Computed properties of HfRuRhGa (F-43m)

This crystal was derived from ZrRuRhGa (F-43m) by replacing Zr by Hf.

Method
Our DFT code relaxed the cell in r2SCAN, with our DFT code's soft PAW datasets, plane waves to 500 eV, Gaussian smearing of 0.1 eV. A copy was also relaxed with the hybrid HSE06 (our DFT code), the machine-learned potential PET-OMat-S and the hybrid HISS (our DFT code).

Computing times, on virtual CPUs of a shared Intel Xeon server
Method | k-points | One run
r2SCAN (our DFT code) | 10×10×10 | 62 s on 1 CPU
r2SCAN (VASP) | 10×10×10 | not given
TPSS (VASP) | 10×10×10 | not given
MS0 (VASP) | 10×10×10 | not given
HSE06 (our DFT code) | 8×8×8 | 44 s on 4 CPUs
HISS (our DFT code) | 8×8×8 | 47 s on 4 CPUs
PET-OMat-S | n/a | under 1 s on 1 CPU
PBEsol+DMFT (w2dynamics) | 16×16×16 | not given
One run is the wall time to compute the 4-atom cell from scratch, at fixed geometry with those k-points, plus any analysis of its bands, orbitals and charges, which differs between methods. DMFT's k-points and times are for primitive cells, which can have fewer atoms, and one run covers its bands and all the iterations of its loop.

HSE06 tends to make a metal's bands too wide and its moments too large, so a GGA is often nearer to measurement. HISS tends to make a metal's bands too wide and its moments too large, so a GGA is often nearer to measurement. HISS is a doubly range-separated hybrid on PBE, with exact exchange only at middle range. The density of states is a broadened average over interpolated bands, and can be 20% or more from the value at the Fermi level itself.

Properties
Property | r2SCAN | HSE06 | PET-OMat-S | HISS
Formation energy (eV/atom) | −0.884 | −1.066 | −0.798 | n/a
Volume per atom (Å³) | 15.14 | 15.09 | 15.44 | 14.93
Bulk modulus (GPa) | n/a | 219 | 191 | 231
Density of states at E_F (states/eV per atom) | 0.09 | 0.05 | n/a | 0.03
Shear modulus (GPa) | n/a | 118 | 94 | 133
Debye temperature from elasticity (K) | n/a | 413 | 371 | 438
Highest phonon at Γ (cm⁻¹) | 216 | 222 | 202 | 234

It has no band gap in r2SCAN, and the states at the Fermi level are mainly Ru d and Rh d. It has none in HSE06 or HISS either. Dynamical mean-field theory (PBEsol+DMFT in w2dynamics; U = 4.5 eV and J = 0.67 eV on Rh d; U = 4.7 eV and J = 0.62 eV on Ru d) describes the paramagnet at 600 K. Such results depend on U and J. The paramagnet is a Fermi liquid. It has a mass enhancement of 1.1 and no large unscreened d moment.

Stability
At 0 K, r2SCAN finds no imaginary vibration at the zone centre.

Structure
The crystal is cubic (F-43m). Its primitive cell in POSCAR format:
HfRuRhGa
1.0
-2.2038 3.1166 2.2038
0 0 4.4075
2.2038 3.1166 2.2038
Ga Hf Ru Rh
1 1 1 1
Direct
0.5 0.5 0.5
0 0 0
0.75 0.75 0.75
0.25 0.25 0.25